Relaxed structures: In7As3Sb4

In In7As3Sb4, one In atom in 21 (next to 1 As and 5 Sb) was replaced by Si, Sn or Hg. All runs used one cell of 42 atoms, in which the atoms and the lattice relaxed.

In7As3Sb4 (C2/m), relaxed in r2SCAN:
{"group": "C2/m", "cell": {"a": 13.747, "b": 4.145, "c": 12.787, "beta": 93.99}, "sites": [["As", "2d", 0, 0.5, 0.5], ["As", "4i", 0.2212, 0, 0.3665], ["In", "2a", 0, 0, 0], ["In", "4i", 0.091, 0.5, 0.3062], ["In", "4i", 0.1386, 0, 0.5606], ["In", "4i", 0.2101, 0.5, 0.8418], ["Sb", "4i", 0.0621, 0, 0.7795], ["Sb", "4i", 0.1479, 0.5, 0.0766]]}

In7As3Sb4 (C2/m), relaxed in PBEsol:
{"group": "C2/m", "cell": {"a": 13.646, "b": 4.071, "c": 12.778, "beta": 92.83}, "sites": [["As", "2d", 0, 0.5, 0.5], ["As", "4i", 0.2257, 0, 0.3658], ["In", "2a", 0, 0, 0], ["In", "4i", 0.094, 0.5, 0.3065], ["In", "4i", 0.1371, 0, 0.5607], ["In", "4i", 0.2069, 0.5, 0.84], ["Sb", "4i", 0.0554, 0, 0.7793], ["Sb", "4i", 0.1505, 0.5, 0.0722]]}

In7As3Sb4 (C2/m), relaxed in HSE06:
{"group": "C2/m", "cell": {"a": 13.683, "b": 4.116, "c": 12.834, "beta": 93.35}, "sites": [["As", "2d", 0, 0.5, 0.5], ["As", "4i", 0.2236, 0, 0.3664], ["In", "2a", 0, 0, 0], ["In", "4i", 0.0932, 0.5, 0.3072], ["In", "4i", 0.1377, 0, 0.5602], ["In", "4i", 0.2086, 0.5, 0.8397], ["Sb", "4i", 0.0587, 0, 0.7811], ["Sb", "4i", 0.1503, 0.5, 0.0757]]}

In7As3Sb4 (C2/m), relaxed in HISS:
{"group": "C2/m", "cell": {"a": 13.64, "b": 4.117, "c": 12.729, "beta": 93.83}, "sites": [["As", "2d", 0, 0.5, 0.5], ["As", "4i", 0.2216, 0, 0.3674], ["In", "2a", 0, 0, 0], ["In", "4i", 0.0926, 0.5, 0.3072], ["In", "4i", 0.1382, 0, 0.5602], ["In", "4i", 0.21, 0.5, 0.8404], ["Sb", "4i", 0.0619, 0, 0.7814], ["Sb", "4i", 0.1491, 0.5, 0.0783]]}

Si substituting for In (next to 1 As and 5 Sb) in In7As3Sb4 (C2/m), 1 in 21, relaxed in r2SCAN:
42
Lattice="6.8424 -6.1986 0.1029 -6.8424 -6.1986 -0.1029 1.0629 0 -12.7278" pbc="T T T"
In 1.082 -8.294 -12.719
In 1.082 -4.104 -12.719
Sb 2.981 -6.199 -11.667
Sb 3.035 -10.436 -11.624
Sb 3.035 -1.961 -11.624
In 4.859 -8.271 -10.679
Si -2.032 -6.199 -10.692
In 4.859 -4.126 -10.679
Sb -0.173 -8.12 -10.005
Sb -0.173 -4.277 -10.005
Sb 6.813 -6.199 -9.869
In 1.99 -10.332 -8.809
In 1.966 -6.199 -8.793
In 1.99 -2.065 -8.809
As -3.018 -6.199 -8.305
As 3.702 -8.262 -8.039
As 3.702 -4.135 -8.039
In -1.279 -8.253 -7.175
In -1.279 -4.144 -7.175
In 5.547 -6.199 -7.089
As 0.565 -10.328 -6.425
As 0.56 -6.199 -6.352
As 0.565 -2.069 -6.425
In -4.449 -6.199 -5.696
In 2.38 -8.258 -5.56
In 2.38 -4.139 -5.56
As -2.617 -8.254 -4.721
As -2.617 -4.144 -4.721
As 4.218 -6.199 -4.632
In -0.909 -10.337 -3.905
In -0.901 -6.199 -3.873
In -0.909 -2.06 -3.905
Sb -5.759 -6.199 -2.928
Sb 1.079 -8.267 -2.759
Sb 1.079 -4.13 -2.759
In -3.773 -8.234 -2.094
In -3.773 -4.163 -2.094
In 3.064 -6.199 -2.004
Sb -1.968 -10.326 -0.984
Sb -1.968 -2.071 -0.984
Sb -2.086 -6.199 -0.702
In 6.844 -6.199 0.047

Si substituting for In (next to 1 As and 5 Sb) in In7As3Sb4 (C2/m), 1 in 21, relaxed in PBEsol:
42
Lattice="6.7899 -6.1048 0.1544 -6.7899 -6.1048 -0.1544 0.9582 0 -12.6814" pbc="T T T"
In 1.018 -8.205 -12.646
In 1.018 -4.004 -12.646
Sb -3.767 -8.006 -11.79
Sb -3.767 -4.203 -11.79
Sb 2.902 -6.105 -11.661
Si -2.029 -6.105 -10.669
In 4.77 -8.137 -10.58
In 4.77 -4.072 -10.58
Sb -0.162 -8.014 -9.95
Sb -0.162 -4.196 -9.95
Sb 6.764 -6.105 -9.791
In 1.908 -10.154 -8.802
In 1.908 -2.055 -8.802
In 1.897 -6.105 -8.732
As -3.035 -6.105 -8.335
As 3.651 -8.138 -7.988
As 3.651 -4.072 -7.988
In -1.33 -8.12 -7.159
In -1.33 -4.09 -7.159
In 5.451 -6.105 -7.023
As 0.495 -10.175 -6.395
As 0.495 -2.035 -6.395
As 0.484 -6.105 -6.292
In -4.481 -6.105 -5.74
In 2.289 -8.143 -5.514
In 2.289 -4.067 -5.514
As -2.697 -8.125 -4.727
As -2.697 -4.085 -4.727
As 4.083 -6.105 -4.568
In -0.971 -10.174 -3.924
In -0.971 -2.035 -3.924
In -0.977 -6.105 -3.826
Sb -5.807 -6.105 -2.975
Sb 0.98 -8.154 -2.747
Sb 0.98 -4.056 -2.747
In -3.794 -8.093 -2.117
In -3.794 -4.117 -2.117
In 2.974 -6.105 -1.958
Sb -1.98 -10.155 -0.974
Sb -1.98 -2.054 -0.974
Sb -2.022 -6.105 -0.706
In 6.789 -6.105 0.1

Si substituting for In (next to 1 As and 5 Sb) in In7As3Sb4 (C2/m), 1 in 21, relaxed in HSE06 (doubtful: the cells may differ in a second way, such as a distortion that only some of them made, so their differences needn't come from the stated change):
42
Lattice="6.8163 -6.1569 0.1156 -6.8163 -6.1569 -0.1156 1.0367 0 -12.8304" pbc="T T T"
Sb 2.96 -10.394 -11.616
Sb 2.87 -6.157 -11.642
Sb 2.96 -1.92 -11.616
In 4.81 -8.214 -10.761
Si -2.073 -6.157 -10.78
In 4.81 -4.099 -10.761
Sb -0.174 -8.048 -10.157
Sb -0.174 -4.265 -10.157
Sb 6.796 -6.157 -10.015
In 1.999 -10.262 -8.821
In 1.974 -6.157 -8.799
In 1.999 -2.052 -8.821
As -2.942 -6.157 -8.374
As 3.742 -8.207 -8.097
As 3.742 -4.106 -8.097
In -1.25 -8.2 -7.242
In 5.56 -6.157 -7.152
In -1.25 -4.113 -7.242
As 0.577 -10.259 -6.495
As 0.577 -2.055 -6.495
As 0.575 -6.157 -6.414
In -4.426 -6.157 -5.744
In 2.395 -8.209 -5.623
In 2.395 -4.105 -5.623
As -2.604 -8.2 -4.777
As -2.604 -4.114 -4.777
As 4.197 -6.157 -4.689
In -0.942 -10.267 -3.885
In -0.882 -6.157 -3.935
In -0.942 -2.047 -3.885
Sb -5.782 -6.157 -2.964
Sb 1.05 -8.213 -2.744
Sb 1.05 -4.101 -2.744
In -3.744 -8.169 -2.2
In -3.744 -4.144 -2.2
In 3.067 -6.157 -2.123
Sb -2.053 -10.264 -0.954
Sb -2.053 -2.05 -0.954
Sb -2.214 -6.157 -0.654
In -0.01 -8.229 -0.029
In 6.802 -6.157 0.008
In -0.01 -4.084 -0.029

Si substituting for In (next to 1 As and 5 Sb) in In7As3Sb4 (C2/m), 1 in 21, relaxed in HISS (doubtful: the cells may differ in a second way, such as a distortion that only some of them made, so their differences needn't come from the stated change):
42
Lattice="6.8152 -6.1313 0.0918 -6.8152 -6.1313 -0.0918 1.0804 0 -12.8051" pbc="T T T"
Sb 2.876 -10.335 -11.489
Sb 2.836 -6.131 -11.537
Sb 2.876 -1.928 -11.489
In 4.811 -8.184 -10.803
Si -2.095 -6.131 -10.817
In 4.811 -4.078 -10.803
Sb -0.219 -8.002 -10.185
Sb -0.219 -4.261 -10.185
Sb 6.751 -6.131 -10.032
In 2.03 -6.131 -8.758
In 2.075 -10.238 -8.735
In 2.075 -2.024 -8.735
As -2.89 -6.131 -8.323
As 3.78 -8.171 -8.061
As 3.78 -4.092 -8.061
In -1.188 -8.175 -7.241
In -1.188 -4.088 -7.241
In 5.611 -6.131 -7.149
As 0.621 -10.21 -6.494
As 0.621 -2.052 -6.494
As 0.622 -6.131 -6.427
In -4.37 -6.131 -5.706
In 2.451 -8.175 -5.63
In 2.451 -4.087 -5.63
As -2.535 -8.167 -4.767
As -2.535 -4.095 -4.767
As 4.249 -6.131 -4.696
In -0.817 -6.131 -3.962
In -0.926 -10.226 -3.82
In -0.926 -2.037 -3.82
Sb -5.745 -6.131 -2.934
Sb 1.095 -8.182 -2.726
Sb 1.095 -4.081 -2.726
In -3.687 -8.138 -2.246
In 3.107 -6.131 -2.176
In -3.687 -4.125 -2.246
Sb -2.066 -10.231 -0.946
Sb -2.066 -2.032 -0.946
Sb -2.265 -6.131 -0.649
In -0.05 -8.166 -0.059
In -0.05 -4.097 -0.059
In 6.787 -6.131 -0.034

Sn substituting for In (next to 1 As and 5 Sb) in In7As3Sb4 (C2/m), 1 in 21, relaxed in r2SCAN:
42
Lattice="6.8677 -6.2292 0.1055 -6.8677 -6.2292 -0.1055 1.0623 0 -12.7495" pbc="T T T"
Sb 2.983 -10.361 -11.724
Sb 3.004 -6.229 -11.729
Sb 2.983 -2.097 -11.724
Sn -1.998 -6.229 -10.8
In 4.873 -8.301 -10.676
In 4.873 -4.157 -10.676
Sb -0.034 -8.315 -9.956
Sb -0.034 -4.143 -9.956
Sb 6.834 -6.229 -9.843
In 1.994 -10.386 -8.81
In 1.984 -6.229 -8.822
In 1.994 -2.072 -8.81
As -3.139 -6.229 -8.162
As 3.708 -8.303 -8.03
As 3.708 -4.156 -8.03
In -1.296 -8.31 -7.175
In -1.296 -4.148 -7.175
In 5.564 -6.229 -7.071
As 0.542 -10.384 -6.38
As 0.536 -6.229 -6.383
As 0.542 -2.074 -6.38
In -4.49 -6.229 -5.666
In 2.376 -8.3 -5.572
In 2.376 -4.158 -5.572
As -2.638 -8.302 -4.72
As -2.638 -4.157 -4.72
As 4.227 -6.229 -4.62
In -0.922 -10.387 -3.919
In -0.918 -6.229 -3.93
In -0.922 -2.072 -3.919
Sb -5.774 -6.229 -2.898
Sb 1.091 -8.304 -2.806
Sb 1.091 -4.154 -2.806
In -3.814 -8.308 -2.079
In -3.814 -4.15 -2.079
In 3.058 -6.229 -1.977
Sb -1.954 -10.386 -1.004
Sb -1.97 -6.229 -0.967
Sb -1.954 -2.073 -1.004
In -6.864 -6.229 -0.106
In -0.012 -8.294 -0.022
In -0.012 -4.165 -0.022

Sn substituting for In (next to 1 As and 5 Sb) in In7As3Sb4 (C2/m), 1 in 21, relaxed in PBEsol:
42
Lattice="6.8273 -6.1266 0.1568 -6.8273 -6.1266 -0.1568 0.9602 0 -12.7104" pbc="T T T"
In -5.851 -6.127 -12.858
Sb 2.924 -10.184 -11.718
Sb 2.919 -6.127 -11.733
Sb 2.924 -2.069 -11.718
Sn -2.022 -6.127 -10.774
In 4.8 -8.15 -10.594
In 4.8 -4.103 -10.594
Sb -0.027 -8.189 -9.929
Sb -0.027 -4.065 -9.929
Sb 6.811 -6.127 -9.756
In 1.952 -10.215 -8.773
In 1.927 -6.127 -8.791
In 1.952 -2.038 -8.773
As -3.125 -6.127 -8.158
As 3.679 -8.158 -7.993
As 3.679 -4.095 -7.993
In -1.332 -8.178 -7.169
In -1.332 -4.075 -7.169
In 5.488 -6.127 -7.007
As 0.488 -10.216 -6.358
As 0.479 -6.127 -6.359
As 0.488 -2.037 -6.358
In -4.522 -6.127 -5.681
In 2.302 -8.163 -5.541
In 2.302 -4.09 -5.541
As -2.72 -8.173 -4.722
As -2.72 -4.08 -4.722
As 4.108 -6.127 -4.56
In -0.979 -10.217 -3.916
In -0.981 -6.127 -3.937
In -0.979 -2.036 -3.916
Sb -5.836 -6.127 -2.935
Sb 0.982 -8.174 -2.8
Sb 0.982 -4.079 -2.8
In -3.841 -8.177 -2.113
In -3.841 -4.076 -2.113
In 2.975 -6.127 -1.965
Sb -1.98 -10.225 -0.968
Sb -1.976 -6.127 -0.982
Sb -1.98 -2.028 -0.968
In -0.016 -8.164 -0.019
In -0.016 -4.089 -0.019

Sn substituting for In (next to 1 As and 5 Sb) in In7As3Sb4 (C2/m), 1 in 21, relaxed in HSE06:
42
Lattice="6.826 -6.1985 0.1291 -6.826 -6.1985 -0.1291 1.0127 0 -12.8022" pbc="T T T"
Sb 2.939 -10.307 -11.755
Sb 2.963 -6.198 -11.764
Sb 2.939 -2.09 -11.755
Sn -2.018 -6.198 -10.842
In 4.819 -8.26 -10.68
In 4.819 -4.137 -10.68
Sb -0.026 -8.269 -10.036
Sb -0.026 -4.128 -10.036
Sb 6.81 -6.198 -9.895
In 1.976 -10.332 -8.822
In 1.968 -6.198 -8.842
In 1.976 -2.065 -8.822
As -3.108 -6.198 -8.214
As 3.697 -8.26 -8.052
As 3.697 -4.137 -8.052
In -1.301 -8.269 -7.209
In -1.301 -4.128 -7.209
In 5.522 -6.198 -7.079
As 0.523 -10.332 -6.409
As 0.517 -6.198 -6.418
As 0.523 -2.065 -6.409
In -4.483 -6.198 -5.71
In 2.339 -8.259 -5.593
In 2.339 -4.138 -5.593
As -2.662 -8.261 -4.749
As -2.662 -4.136 -4.749
As 4.16 -6.198 -4.632
In -0.943 -6.198 -3.957
In -0.954 -10.337 -3.938
In -0.954 -2.06 -3.938
Sb -5.792 -6.198 -2.909
Sb 1.032 -8.265 -2.794
Sb 1.032 -4.132 -2.794
In -3.808 -8.268 -2.133
In -3.808 -4.129 -2.133
In 3.02 -6.198 -2.01
Sb -1.989 -10.338 -0.996
Sb -2.005 -6.198 -0.964
Sb -1.989 -2.059 -0.996
In -6.82 -6.198 -0.137
In -0.02 -8.249 -0.034
In -0.02 -4.148 -0.034

Sn substituting for In (next to 1 As and 5 Sb) in In7As3Sb4 (C2/m), 1 in 21, relaxed in HISS (doubtful: the cells may differ in a second way, such as a distortion that only some of them made, so their differences needn't come from the stated change):
42
Lattice="6.8401 -6.1604 0.0993 -6.8401 -6.1604 -0.0993 1.0712 0 -12.8643" pbc="T T T"
Sb 2.709 -10.253 -11.511
Sb 2.73 -6.16 -11.547
Sb 2.709 -2.068 -11.511
Sn -2.069 -6.16 -10.985
In 4.772 -8.213 -10.896
In 4.772 -4.108 -10.896
Sb -0.121 -8.226 -10.188
Sb -0.121 -4.095 -10.188
Sb 6.693 -6.16 -10.062
In 2.095 -10.277 -8.706
In 2.091 -6.16 -8.739
In 2.095 -2.044 -8.706
As -3.012 -6.16 -8.181
As 3.801 -8.213 -8.051
As 3.801 -4.107 -8.051
In -1.162 -8.224 -7.27
In -1.162 -4.097 -7.27
In 5.657 -6.16 -7.156
As 0.616 -10.271 -6.48
As 0.614 -6.16 -6.496
As 0.616 -2.05 -6.48
In -4.363 -6.16 -5.72
In 2.47 -8.214 -5.638
In 2.47 -4.107 -5.638
As -2.525 -8.21 -4.802
As -2.525 -4.111 -4.802
As 4.304 -6.16 -4.703
In -0.912 -10.273 -3.851
In -0.861 -6.16 -3.944
In -0.912 -2.047 -3.851
Sb -5.737 -6.16 -2.892
Sb 1.109 -8.211 -2.819
Sb 1.109 -4.11 -2.819
In -3.706 -8.21 -2.306
In -3.706 -4.11 -2.306
In 3.128 -6.16 -2.2
Sb -2.11 -10.271 -0.96
Sb -2.11 -2.05 -0.96
Sb -2.126 -6.16 -0.911
In -0.08 -8.202 -0.135
In -0.08 -4.118 -0.135
In 6.772 -6.16 0.009

Hg substituting for In (next to 1 As and 5 Sb) in In7As3Sb4 (C2/m), 1 in 21, relaxed in r2SCAN:
42
Lattice="6.894 -6.2046 0.0846 -6.894 -6.2046 -0.0846 1.1045 0 -12.7214" pbc="T T T"
In -5.787 -6.205 -12.786
In 1.122 -8.29 -12.695
In 1.122 -4.12 -12.695
Sb 3.059 -6.205 -11.757
Sb 3.102 -10.381 -11.708
Sb 3.102 -2.028 -11.708
Hg -1.899 -6.205 -10.852
In 4.923 -8.266 -10.654
In 4.923 -4.143 -10.654
Sb -0.027 -8.239 -9.92
Sb -0.027 -4.17 -9.92
Sb 6.886 -6.205 -9.816
In 2.023 -10.356 -8.823
In 2.014 -6.205 -8.844
In 2.023 -2.053 -8.823
As 3.719 -8.262 -8.032
As -3.202 -6.205 -7.987
As 3.719 -4.147 -8.032
In -1.319 -8.27 -7.159
In -1.319 -4.139 -7.159
In 5.584 -6.205 -7.067
As 0.519 -10.319 -6.367
As 0.519 -2.09 -6.367
As 0.554 -6.205 -6.328
In 2.389 -8.278 -5.571
In -4.529 -6.205 -5.628
In 2.389 -4.131 -5.571
As -2.652 -8.299 -4.695
As -2.652 -4.11 -4.695
As 4.242 -6.205 -4.612
In -0.914 -6.205 -3.972
In -0.923 -10.335 -3.907
In -0.923 -2.074 -3.907
Sb -5.801 -6.205 -2.917
Sb 1.126 -8.299 -2.778
Sb 1.126 -4.11 -2.778
In -3.811 -8.263 -2.022
In 3.072 -6.205 -1.973
In -3.811 -4.146 -2.022
Sb -1.851 -6.205 -1.149
Sb -1.927 -10.35 -0.982
Sb -1.927 -2.059 -0.982

Hg substituting for In (next to 1 As and 5 Sb) in In7As3Sb4 (C2/m), 1 in 21, relaxed in PBEsol:
42
Lattice="6.8183 -6.1002 0.1619 -6.8183 -6.1002 -0.1619 0.9499 0 -12.7314" pbc="T T T"
In 0.972 -8.157 -12.699
In 0.972 -4.043 -12.699
Sb 2.946 -6.1 -11.767
Sb 2.961 -10.204 -11.743
Sb 2.961 -1.997 -11.743
Hg -1.99 -6.1 -10.834
In 4.792 -8.139 -10.598
In 4.792 -4.061 -10.598
Sb -0.053 -8.098 -9.929
Sb -0.053 -4.102 -9.929
Sb 6.787 -6.1 -9.779
In 1.93 -10.165 -8.817
In 1.942 -6.1 -8.805
In 1.93 -2.036 -8.817
As -3.171 -6.1 -8.146
As 3.665 -8.136 -7.998
As 3.665 -4.065 -7.998
In -1.359 -8.125 -7.18
In -1.359 -4.075 -7.18
In 5.474 -6.1 -7.027
As 0.455 -10.156 -6.371
As 0.469 -6.1 -6.351
As 0.455 -2.045 -6.371
In -4.532 -6.1 -5.734
In 2.282 -8.141 -5.545
In 2.282 -4.06 -5.545
As -2.738 -8.135 -4.716
As -2.738 -4.065 -4.716
As 4.081 -6.1 -4.573
In -0.997 -10.163 -3.939
In -0.983 -6.1 -3.945
In -0.997 -2.037 -3.939
Sb -5.845 -6.1 -2.985
Sb 0.974 -8.149 -2.774
Sb 0.974 -4.052 -2.774
In -3.833 -8.117 -2.101
In -3.833 -4.083 -2.101
In 2.975 -6.1 -1.971
Sb -1.968 -10.17 -0.978
Sb -1.899 -6.1 -1.021
Sb -1.968 -2.031 -0.978
In -6.816 -6.1 -0.17

Hg substituting for In (next to 1 As and 5 Sb) in In7As3Sb4 (C2/m), 1 in 21, relaxed in HSE06:
42
Lattice="6.8771 -6.1511 0.1323 -6.8771 -6.1511 -0.1323 1.0144 0 -12.7784" pbc="T T T"
In -5.848 -6.151 -12.895
In 1.031 -8.226 -12.727
In 1.031 -4.076 -12.727
Sb 3.013 -6.151 -11.854
Sb 3.064 -10.292 -11.757
Sb 3.064 -2.01 -11.757
Hg -1.944 -6.151 -10.9
In 4.861 -8.186 -10.64
In 4.861 -4.117 -10.64
Sb -0.052 -8.156 -9.972
Sb -0.052 -4.146 -9.972
Sb 6.858 -6.151 -9.829
In 1.987 -6.151 -8.884
In 1.995 -10.268 -8.847
In 1.995 -2.034 -8.847
As 3.684 -8.186 -8.044
As -3.217 -6.151 -8.047
As 3.684 -4.116 -8.044
In -1.36 -8.203 -7.195
In -1.36 -4.1 -7.195
In 5.54 -6.151 -7.067
As 0.471 -10.226 -6.397
As 0.471 -2.076 -6.397
As 0.498 -6.151 -6.345
In -4.578 -6.151 -5.7
In 2.32 -8.206 -5.587
In 2.32 -4.096 -5.587
As -2.726 -8.236 -4.729
As -2.726 -4.066 -4.729
As 4.151 -6.151 -4.616
In -0.984 -10.245 -3.955
In -0.983 -6.151 -4.038
In -0.984 -2.057 -3.955
Sb -5.871 -6.151 -2.975
Sb 1.05 -8.249 -2.743
Sb 1.05 -4.053 -2.743
In -3.827 -8.186 -2.069
In -3.827 -4.116 -2.069
In 3.028 -6.151 -2.012
Sb -1.849 -6.151 -1.207
Sb -1.946 -10.271 -0.979
Sb -1.946 -2.032 -0.979

Hg substituting for In (next to 1 As and 5 Sb) in In7As3Sb4 (C2/m), 1 in 21, relaxed in HISS:
42
Lattice="6.8464 -6.1673 0.1001 -6.8464 -6.1673 -0.1001 1.068 0 -12.6908" pbc="T T T"
In -5.775 -6.167 -12.743
In 1.092 -8.236 -12.635
In 1.092 -4.099 -12.635
Sb 3.036 -6.167 -11.771
Sb 3.102 -10.343 -11.649
Sb 3.102 -1.992 -11.649
Hg -1.913 -6.167 -10.812
In 4.863 -8.201 -10.595
In 4.863 -4.134 -10.595
Sb -0.072 -8.159 -9.912
Sb -0.072 -4.176 -9.912
Sb 6.818 -6.167 -9.755
In 2.007 -6.167 -8.892
In 2.022 -10.322 -8.786
In 2.022 -2.012 -8.786
As 3.633 -8.199 -8.019
As 3.633 -4.136 -8.019
As -3.196 -6.167 -7.903
In -1.344 -8.247 -7.144
In -1.344 -4.088 -7.144
In 5.527 -6.167 -7.03
As 0.486 -10.237 -6.365
As 0.486 -2.097 -6.365
As 0.521 -6.167 -6.257
In 2.331 -8.212 -5.569
In -4.544 -6.167 -5.612
In 2.331 -4.123 -5.569
As -2.661 -8.303 -4.708
As -2.661 -4.031 -4.708
As 4.176 -6.167 -4.618
In -1.014 -6.167 -4.077
In -0.94 -10.277 -3.915
In -0.94 -2.057 -3.915
Sb -5.797 -6.167 -2.961
Sb 1.154 -8.303 -2.685
Sb 1.154 -4.032 -2.685
In -3.766 -8.2 -1.971
In 3.05 -6.167 -1.987
In -3.766 -4.135 -1.971
Sb -1.781 -6.167 -1.311
Sb -1.866 -10.306 -1.004
Sb -1.866 -2.029 -1.004
